Relaxed structures: BaZrGe2

A uniaxial stress strained BaZrGe2 along [010]. Positive strain is tensile. Indices refer to the conventional cell of the ordered crystal (Pmn21). The atoms and the rest of the lattice relaxed, so that the only stress is the imposed one.

BaZrGe2 (Pmn21), relaxed in LDA (VASP):
{"group": "Pmn2_1", "cell": {"a": 3.879, "b": 8.665, "c": 5.495}, "sites": [["Ba", "2a", 0, 0.568, 0.1219], ["Ge", "2a", 0, 0.1727, 0.8495], ["Ge", "2a", 0, 0.7591, 0.6447], ["Zr", "2a", 0, 0.0537, 0.3839]]}

BaZrGe2 (Pmn21), -2% uniaxial strain along [010], relaxed in LDA (VASP):
{"group": "Pmn2_1", "cell": {"a": 3.91, "b": 8.492, "c": 5.522}, "sites": [["Ba", "2a", 0, 0.5667, 0.1215], ["Ge", "2a", 0, 0.1729, 0.8509], ["Ge", "2a", 0, 0.7583, 0.6438], ["Zr", "2a", 0, 0.0555, 0.3837]]}

BaZrGe2 (Pmn21), -1% uniaxial strain along [010], relaxed in LDA (VASP):
{"group": "Pmn2_1", "cell": {"a": 3.894, "b": 8.579, "c": 5.508}, "sites": [["Ba", "2a", 0, 0.5673, 0.1217], ["Ge", "2a", 0, 0.1728, 0.8502], ["Ge", "2a", 0, 0.7587, 0.6443], ["Zr", "2a", 0, 0.0546, 0.3838]]}

BaZrGe2 (Pmn21), +1% uniaxial strain along [010], relaxed in LDA (VASP):
{"group": "Pmn2_1", "cell": {"a": 3.865, "b": 8.752, "c": 5.482}, "sites": [["Ba", "2a", 0, 0.569, 0.1221], ["Ge", "2a", 0, 0.1724, 0.8489], ["Ge", "2a", 0, 0.7595, 0.6451], ["Zr", "2a", 0, 0.0528, 0.3839]]}

BaZrGe2 (Pmn21), +2% uniaxial strain along [010], relaxed in LDA (VASP):
{"group": "Pmn2_1", "cell": {"a": 3.852, "b": 8.839, "c": 5.469}, "sites": [["Ba", "2a", 0, 0.5701, 0.1224], ["Ge", "2a", 0, 0.1721, 0.8483], ["Ge", "2a", 0, 0.76, 0.6454], ["Zr", "2a", 0, 0.052, 0.3838]]}

BaZrGe2 (Pmn21), +2% uniaxial strain along [010], other dimensions held, relaxed in LDA (VASP):
{"group": "Pmn2_1", "cell": {"a": 3.879, "b": 8.839, "c": 5.494}, "sites": [["Ba", "2a", 0, 0.5707, 0.1225], ["Ge", "2a", 0, 0.1713, 0.8486], ["Ge", "2a", 0, 0.7603, 0.645], ["Zr", "2a", 0, 0.052, 0.3839]]}
